Crystal record: Ti8C4NO3 (R-3m)

The starting structure is a calculated one from the Alexandria database (agm004711987).

Structure relaxed by r2SCAN in our DFT code. Relaxed separately: PBEsol (our DFT code), the machine-learned potential SevenNet-l3i5 and the hybrid HSE06 (our DFT code).

Computing times, on virtual CPUs of a shared AMD EPYC server
Method | k-points | One run
r2SCAN (our DFT code) | 6×6×6 | 39 s on 1 CPU
r2SCAN (VASP) | 6×6×6 | not given
PBEsol (our DFT code) | 6×6×6 | 26 s on 1 CPU
SCAN+rVV10 (VASP) | 6×6×6 | not given
r2SCAN+rVV10 (our DFT code) | 6×6×6 | 25 s on 1 CPU
HSE06 (our DFT code) | 6×6×6 | 53 s on 6 CPUs
SevenNet-l3i5 | n/a | under 1 s on 1 CPU
PBEsol+DMFT (w2dynamics) | 8×8×8 | not given
One run is the wall time to compute the 16-atom cell from scratch, at fixed geometry with those k-points, plus any analysis of its bands, orbitals and charges, which differs between methods. DMFT's k-points and times are for primitive cells, which can have fewer atoms, and one run covers its bands and all the iterations of its loop.

The formation energy's elemental references include diamond-cubic C. HSE06 tends to make a metal's bands too wide and its moments too large, so a GGA is often nearer to measurement. The density of states is a broadened average over interpolated bands, and can be 20% or more from the value at the Fermi level itself.

data_Ti8C4NO3
_symmetry_space_group_name_H-M 'R-3m'
_symmetry_Int_Tables_number 166
_cell_length_a 6.053
_cell_length_b 6.053
_cell_length_c 15.022
_cell_angle_alpha 90
_cell_angle_beta 90
_cell_angle_gamma 120
loop_
_atom_site_label
_atom_site_fract_x
_atom_site_fract_y
_atom_site_fract_z
C1 0 0 0
C2 0 0.5 0
N1 0 0 0.5
O1 0 0.5 0.5
Ti1 0 0 0.257
Ti2 0.1707 0.3415 0.0782

Property | Method and value
Formation energy (eV/atom) | r2SCAN gives −1.881, PBEsol gives −1.782, SevenNet-l3i5 gives −1.652, HSE06 gives −1.787
Bulk modulus (GPa) | PBEsol gives 254, SevenNet-l3i5 gives 214, HSE06 gives 259
Density of states within 0.4 eV of E_F (states/eV per atom) | r2SCAN gives 0.37, PBEsol gives 0.37, HSE06 gives 0.30
Shear modulus (GPa) | PBEsol gives 168, SevenNet-l3i5 gives 109, HSE06 gives 170

At 0 K, PBEsol finds no imaginary vibration at the zone centre.